Cubic SrSn2 from first principles

This crystal was modelled from SrSi2 (P4332) by replacing Si by Sn.

Structure relaxed by PBE in the program VASP. Also run on that structure: r2SCAN (VASP). Relaxed separately: the machine-learned potential PET-MAD-S 1.6.

Computing times, on virtual CPUs of a shared server
Method | k-points | Work | Runs | Total CPU time
PBE (VASP) | 4×4×4 or 5×5×5 | 3 cells of 12 atoms, relaxed | 17 | 81 min
r2SCAN (VASP) | 4×4×4 or 5×5×5 | 3 cells of 12 atoms, fixed geometry | 11 | 74 min
HSE06 (VASP) | 2×2×2 or 3×3×3 | 2 cells of 12 atoms, fixed geometry | 2 | 18 min
PET-MAD-S 1.6 | n/a | 2 cells of 12 atoms, relaxed, some with phonons and elastic constants | 20 | under 20 s
This crystal was computed as one of a series. A total includes any relaxation, mostly from another method's geometry, and further runs for band edges, spin states, other properties or references, whose cells and meshes can differ.

A machine-learned potential finds that this structure, once disturbed, distorts and gains at least 51 meV per atom. The density of states is a broadened average over interpolated bands, and can be 20% or more from the value at the Fermi level itself.

data_SrSn2
_symmetry_space_group_name_H-M 'P4332'
_symmetry_Int_Tables_number 212
_cell_length_a 7.524
_cell_length_b 7.524
_cell_length_c 7.524
_cell_angle_alpha 90
_cell_angle_beta 90
_cell_angle_gamma 90
loop_
_atom_site_label
_atom_site_fract_x
_atom_site_fract_y
_atom_site_fract_z
Sn1 0.1975 0.3025 0.6975
Sr1 0.125 0.125 0.125

Method | Formation energy (eV/atom) | Volume per atom (Å³) | Bulk modulus (GPa) | Density of states within 0.4 eV of E_F (states/eV per atom)
PBE | −0.381 | 35.50 | n/a | 0.27
PET-MAD-S 1.6 | −0.433 | 34.61 | 38 | n/a
r2SCAN | n/a | n/a | n/a | 0.18

It has no band gap in PBE, and the states at the Fermi level are mainly Sn p.

At 0 K, PET-MAD-S 1.6 finds it unstable, with imaginary vibration at the zone centre (down to 38i cm⁻¹).